Eu2Mo2Ni15 (R-3m)

The starting structure is that of Sm2Cr2Fe15 (R-3m), with Sm replaced by Eu, Cr replaced by Mo, and Fe replaced by Ni.

Method
VASP relaxed the atoms and the lattice in PBE+U, with PBE PAW potentials (Ni_pv, Mo_pv, Eu), a 520 eV cutoff, Gaussian smearing of 0.1 eV, U = 6 eV on Eu f and 4×4×4 k-points along the computed cell's own vectors. The spins are collinear and spin–orbit coupling is left out, so no moment has an orbital part. An atom's moment is the part within a sphere round it, so the atoms' moments needn't add up to the cell's.

Computing times, on virtual CPUs of a shared Intel Xeon server
Method | k-points | Work | Runs | Total CPU time
PBE+U (VASP) | 4×4×4 | 1 cell of 19 atoms, relaxed | 4 | 31 h
A total includes any relaxation, mostly from another method's geometry, and further runs for band edges, spin states, other properties or references, whose cells and meshes can differ.

The PBE+U formation energy is against the pure elements, each relaxed by the same method, and has no fitted corrections. In a test on known compounds, such values lay typically 0.05 eV per atom from measured enthalpies, and over 0.18 in one case of ten. It doesn't show whether the crystal is stable against other compounds.

Structure
The crystal is trigonal (R-3m). Its 19-atom cell in fractional coordinates:
a, b, c = 6.379, 6.379, 6.379 Å; α, β, γ = 82.8°, 82.8°, 82.8°
Ni 0.3405 0.8501 0.3405
Ni 0.3405 0.3405 0.8501
Ni 0 0.5 0
Ni 0.5 0 0
Ni 0 0 0.5
Ni 0.2953 0 0.7047
Ni 0 0.7047 0.2953
Ni 0.7047 0.2953 0
Ni 0.7047 0 0.2953
Ni 0 0.2953 0.7047
Ni 0.2953 0.7047 0
Ni 0.6595 0.6595 0.1499
Ni 0.6595 0.1499 0.6595
Ni 0.1499 0.6595 0.6595
Ni 0.8501 0.3405 0.3405
Mo 0.0939 0.0939 0.0939
Mo 0.9061 0.9061 0.9061
Eu 0.6518 0.6518 0.6518
Eu 0.3482 0.3482 0.3482

Spin moments in μB, in the same order of atoms:
PBE+U: −0.28 −0.28 −0.25 −0.25 −0.25 −0.36 −0.36 −0.36 −0.36 −0.36 −0.36 −0.28 −0.28 −0.28 −0.28 0.02 0.02 6.68 6.68

Results
Net spin moment of the 19-atom cell: PBE+U gives 9.99 μB
Formation energy: PBE+U gives −0.056 eV/atom
Volume: PBE+U gives 13.36 Å³ per atom

In PBE+U the state given has antiparallel spins that don't cancel, and no gap or one of under 0.1 eV. Its spins started with sizes of 1.5 μB on Ni and 7 μB on Eu. The crystal was first relaxed from a start with the spin of Eu opposed to those of the 3d metals, and one other pattern of signs was then tried at that geometry. That ended with much the same moments as the first. An order that wasn't tried may lie lower. The relaxation kept the symmetry of the atoms and their starting spins. Any distortions of under 0.02 Å were then averaged out.